Relaxed structures: GaAlO3

Biaxial strain was applied to GaAlO3 in the (100) plane. Positive strain is tensile. Indices refer to the conventional cell of the ordered crystal (Cm). The atoms and the rest of the lattice relaxed, so that the only stress is the imposed one.

GaAlO3 (Cm), -2% biaxial strain in the (100) plane, relaxed in PBE (VASP):
{"group": "Cm", "cell": {"a": 12.421, "b": 2.951, "c": 5.677, "beta": 103.04}, "sites": [["Al", "2a", 0.0853, 0, 0.7892], ["Al", "2a", 0.3417, 0, 0.6846], ["Ga", "2a", 0.1592, 0.5, 0.3154], ["Ga", "2a", 0.4094, 0.5, 0.2039], ["O", "2a", 0.0024, 0.5, 0.7435], ["O", "2a", 0.1619, 0, 0.0944], ["O", "2a", 0.1756, 0, 0.5783], ["O", "2a", 0.3273, 0.5, 0.4439], ["O", "2a", 0.3385, 0.5, 0.8847], ["O", "2a", 0.4988, 0, 0.2621]]}

GaAlO3 (Cm), -1% biaxial strain in the (100) plane, relaxed in PBE (VASP):
{"group": "Cm", "cell": {"a": 12.303, "b": 2.981, "c": 5.735, "beta": 103.47}, "sites": [["Al", "2a", 0.1579, 0.5, 0.3155], ["Al", "2a", 0.4135, 0.5, 0.2094], ["Ga", "2a", 0.0922, 0, 0.7978], ["Ga", "2a", 0.3412, 0, 0.6844], ["O", "2a", 0.0028, 0.5, 0.7387], ["O", "2a", 0.1611, 0, 0.1174], ["O", "2a", 0.1724, 0, 0.5556], ["O", "2a", 0.3245, 0.5, 0.4221], ["O", "2a", 0.338, 0.5, 0.9033], ["O", "2a", 0.4962, 0, 0.2559]]}

GaAlO3 (Cm), +1% biaxial strain in the (100) plane, relaxed in PBE (VASP):
{"group": "Cm", "cell": {"a": 12.072, "b": 3.041, "c": 5.851, "beta": 104.31}, "sites": [["Al", "2a", 0.1572, 0.5, 0.3151], ["Al", "2a", 0.4114, 0.5, 0.207], ["Ga", "2a", 0.0951, 0, 0.8007], ["Ga", "2a", 0.342, 0, 0.6846], ["O", "2a", 0.006, 0.5, 0.7406], ["O", "2a", 0.1603, 0, 0.1209], ["O", "2a", 0.1717, 0, 0.5544], ["O", "2a", 0.3248, 0.5, 0.4227], ["O", "2a", 0.3378, 0.5, 0.8997], ["O", "2a", 0.4936, 0, 0.2544]]}

GaAlO3 (Cm), +2% biaxial strain in the (100) plane, relaxed in PBE (VASP):
{"group": "Cm", "cell": {"a": 11.961, "b": 3.072, "c": 5.909, "beta": 104.71}, "sites": [["Al", "2a", 0.1569, 0.5, 0.3146], ["Al", "2a", 0.4105, 0.5, 0.2059], ["Ga", "2a", 0.0965, 0, 0.8021], ["Ga", "2a", 0.3423, 0, 0.6849], ["O", "2a", 0.0075, 0.5, 0.7417], ["O", "2a", 0.1598, 0, 0.1222], ["O", "2a", 0.1713, 0, 0.5539], ["O", "2a", 0.3251, 0.5, 0.4229], ["O", "2a", 0.3377, 0.5, 0.8983], ["O", "2a", 0.4924, 0, 0.2535]]}

GaAlO3 (Cm), +2% biaxial strain in the (100) plane, other dimensions held, relaxed in PBE (VASP):
{"group": "Cm", "cell": {"a": 12.2, "b": 3.072, "c": 5.909, "beta": 104.16}, "sites": [["Al", "2a", 0.157, 0.5, 0.3149], ["Al", "2a", 0.4121, 0.5, 0.207], ["Ga", "2a", 0.094, 0, 0.8006], ["Ga", "2a", 0.3422, 0, 0.6847], ["O", "2a", 0.0062, 0.5, 0.7397], ["O", "2a", 0.1577, 0, 0.1207], ["O", "2a", 0.1726, 0, 0.557], ["O", "2a", 0.324, 0.5, 0.4201], ["O", "2a", 0.3409, 0.5, 0.8996], ["O", "2a", 0.4933, 0, 0.2558]]}
